Relaxed structures: YRh2Sn

Shear strain was applied to YRh2Sn between [110] and [001]. The strain is the decrease of the right angle between them, in hundredths of a radian. Indices refer to the conventional cell of the ordered crystal (I4/mmm). On the cubic axes of the simpler crystal in which Y and Sn aren't told apart, [001] is of the type <100> and [110] is of the type <100>. Only the atoms relaxed in the strained cells.

YRh2Sn (I4/mmm), relaxed in r2SCAN+D3(BJ):
{"group": "I4/mmm", "cell": {"a": 4.47, "c": 7.094}, "sites": [["Rh", "4d", 0, 0.5, 0.25], ["Sn", "2b", 0, 0, 0.5], ["Y", "2a", 0, 0, 0]]}

YRh2Sn (I4/mmm), relaxed in HISS:
{"group": "I4/mmm", "cell": {"a": 4.47, "c": 7.082}, "sites": [["Rh", "4d", 0, 0.5, 0.25], ["Sn", "2b", 0, 0, 0.5], ["Y", "2a", 0, 0, 0]]}

YRh2Sn (I4/mmm), +1.5% shear strain between [110] and [001], relaxed in r2SCAN:
{"group": "C2/m", "cell": {"a": 6.357, "b": 6.357, "c": 4.739, "beta": 131.26}, "sites": [["Rh", "4h", 0, 0.2508, 0.5], ["Sn", "2b", 0, 0.5, 0], ["Y", "2a", 0, 0, 0]]}

YRh2Sn (I4/mmm), +1.5% shear strain between [110] and [001], relaxed in PBEsol:
{"group": "C2/m", "cell": {"a": 6.296, "b": 6.296, "c": 4.71, "beta": 131.07}, "sites": [["Rh", "4h", 0, 0.2507, 0.5], ["Sn", "2b", 0, 0.5, 0], ["Y", "2a", 0, 0, 0]]}

YRh2Sn (I4/mmm), +1.5% shear strain between [110] and [001], relaxed in r2SCAN+D3(BJ):
{"group": "C2/m", "cell": {"a": 6.322, "b": 6.321, "c": 4.715, "beta": 131.23}, "sites": [["Rh", "4h", 0, 0.2508, 0.5], ["Sn", "2b", 0, 0.5, 0], ["Y", "2a", 0, 0, 0]]}

YRh2Sn (I4/mmm), +1.5% shear strain between [110] and [001], relaxed in HISS:
{"group": "C2/m", "cell": {"a": 6.323, "b": 6.323, "c": 4.71, "beta": 131.3}, "sites": [["Rh", "4h", 0, 0.2508, 0.5], ["Sn", "2b", 0, 0.5, 0], ["Y", "2a", 0, 0, 0]]}

YRh2Sn (I4/mmm), +1.5% shear strain between [110] and [001], relaxed in HSE06:
{"group": "C2/m", "cell": {"a": 6.334, "b": 6.334, "c": 4.725, "beta": 131.22}, "sites": [["Rh", "4h", 0, 0.2508, 0.5], ["Sn", "2b", 0, 0.5, 0], ["Y", "2a", 0, 0, 0]]}

YRh2Sn (I4/mmm), +3% shear strain between [110] and [001], relaxed in r2SCAN:
{"group": "C2/m", "cell": {"a": 6.358, "b": 6.357, "c": 4.704, "beta": 130.78}, "sites": [["Rh", "4h", 0, 0.2517, 0.5], ["Sn", "2b", 0, 0.5, 0], ["Y", "2a", 0, 0, 0]]}

YRh2Sn (I4/mmm), +3% shear strain between [110] and [001], relaxed in PBEsol:
{"group": "C2/m", "cell": {"a": 6.297, "b": 6.296, "c": 4.675, "beta": 130.59}, "sites": [["Rh", "4h", 0, 0.2514, 0.5], ["Sn", "2b", 0, 0.5, 0], ["Y", "2a", 0, 0, 0]]}

YRh2Sn (I4/mmm), +3% shear strain between [110] and [001], relaxed in r2SCAN+D3(BJ):
{"group": "C2/m", "cell": {"a": 6.322, "b": 6.321, "c": 4.68, "beta": 130.75}, "sites": [["Rh", "4h", 0, 0.2515, 0.5], ["Sn", "2b", 0, 0.5, 0], ["Y", "2a", 0, 0, 0]]}

YRh2Sn (I4/mmm), +3% shear strain between [110] and [001], relaxed in HISS:
{"group": "C2/m", "cell": {"a": 6.324, "b": 6.323, "c": 4.675, "beta": 130.82}, "sites": [["Rh", "4h", 0, 0.2516, 0.5], ["Sn", "2b", 0, 0.5, 0], ["Y", "2a", 0, 0, 0]]}

YRh2Sn (I4/mmm), +3% shear strain between [110] and [001], relaxed in HSE06:
{"group": "C2/m", "cell": {"a": 6.335, "b": 6.334, "c": 4.69, "beta": 130.74}, "sites": [["Rh", "4h", 0, 0.2515, 0.5], ["Sn", "2b", 0, 0.5, 0], ["Y", "2a", 0, 0, 0]]}

YRh2Sn (I4/mmm), +4.5% shear strain between [110] and [001], relaxed in r2SCAN:
{"group": "C2/m", "cell": {"a": 6.359, "b": 6.357, "c": 4.668, "beta": 130.3}, "sites": [["Rh", "4h", 0, 0.2526, 0.5], ["Sn", "2b", 0, 0.5, 0], ["Y", "2a", 0, 0, 0]]}

YRh2Sn (I4/mmm), +4.5% shear strain between [110] and [001], relaxed in PBEsol:
{"group": "C2/m", "cell": {"a": 6.298, "b": 6.296, "c": 4.64, "beta": 130.11}, "sites": [["Rh", "4h", 0, 0.2521, 0.5], ["Sn", "2b", 0, 0.5, 0], ["Y", "2a", 0, 0, 0]]}

YRh2Sn (I4/mmm), +4.5% shear strain between [110] and [001], relaxed in r2SCAN+D3(BJ):
{"group": "C2/m", "cell": {"a": 6.323, "b": 6.321, "c": 4.644, "beta": 130.27}, "sites": [["Rh", "4h", 0, 0.2523, 0.5], ["Sn", "2b", 0, 0.5, 0], ["Y", "2a", 0, 0, 0]]}

YRh2Sn (I4/mmm), +4.5% shear strain between [110] and [001], relaxed in HISS:
{"group": "C2/m", "cell": {"a": 6.325, "b": 6.323, "c": 4.639, "beta": 130.34}, "sites": [["Rh", "4h", 0, 0.2524, 0.5], ["Sn", "2b", 0, 0.5, 0], ["Y", "2a", 0, 0, 0]]}

YRh2Sn (I4/mmm), +4.5% shear strain between [110] and [001], relaxed in HSE06:
{"group": "C2/m", "cell": {"a": 6.335, "b": 6.334, "c": 4.654, "beta": 130.26}, "sites": [["Rh", "4h", 0, 0.2523, 0.5], ["Sn", "2b", 0, 0.5, 0], ["Y", "2a", 0, 0, 0]]}
